YInF6 (R-3)

YInF6 was built from BiInF6 (R-3) by replacing Bi by Y.

Structure relaxed by r2SCAN in the program VASP. Relaxed separately: PBEsol (GPAW) and the machine-learned potential PET-MAD-S 1.6.

Computing times, on virtual CPUs of a shared AMD EPYC server
Method | k-points | One run
r2SCAN (VASP) | 6×6×6 | not given
PBEsol (GPAW) | 6×6×6 | 3.4 min on 2 CPUs
SCAN (VASP) | 6×6×6 | not given
PET-MAD-S 1.6 | n/a | under 1 s on 1 CPU
One run is the wall time to compute the 8-atom cell from scratch, at fixed geometry with those k-points, plus any analysis of its bands, orbitals and charges, which differs between methods.

{"space_group": "R-3 (No. 148, hexagonal axes)", "abc_angstrom": [5.689, 5.689, 14.854], "angles": [90, 90, 120], "sites": [["F", "18f", 0.0083, 0.4092, 0.2482], ["In", "3b", 0, 0, 0.5], ["Y", "3a", 0, 0, 0]]}

Y has 6 F at 2.17 Å; In has 6 F at 2.08 Å.

At 0 K, PBEsol finds no imaginary vibration at the zone centre, though PBEsol in the program VASP finds a vibration that is very soft or unstable.

Property | Method and value
Band gap (eV) | r2SCAN gives 6.83, PBEsol gives 6.01
Formation energy (eV/atom) | r2SCAN gives −3.609, PBEsol gives −3.308, PET-MAD-S 1.6 gives −3.615
Volume per atom (Å³) | r2SCAN gives 17.35, PBEsol gives 18.58, PET-MAD-S 1.6 gives 17.57
Bulk modulus (GPa) | r2SCAN gives 7, PBEsol gives 3, PET-MAD-S 1.6 gives 12
Harmonic-mean electron mass (m_e) | r2SCAN gives 0.659, PBEsol gives 0.665
Shear modulus (GPa) | r2SCAN gives 15, PBEsol gives 16, PET-MAD-S 1.6 gives 16
Debye temperature from elasticity (K) | r2SCAN gives 247, PBEsol gives 255, PET-MAD-S 1.6 gives 258
Highest TO phonon at Γ (cm⁻¹) | PBEsol gives 606, PET-MAD-S 1.6 gives 595

In r2SCAN the gap is direct; the valence edge is mainly F p. Local-orbital LDA in the program SIESTA disagrees on the volume per atom, giving 13.85 Å³. The hybrid HSE06 in the program VASP has no result, as it relaxes the parent to another structure.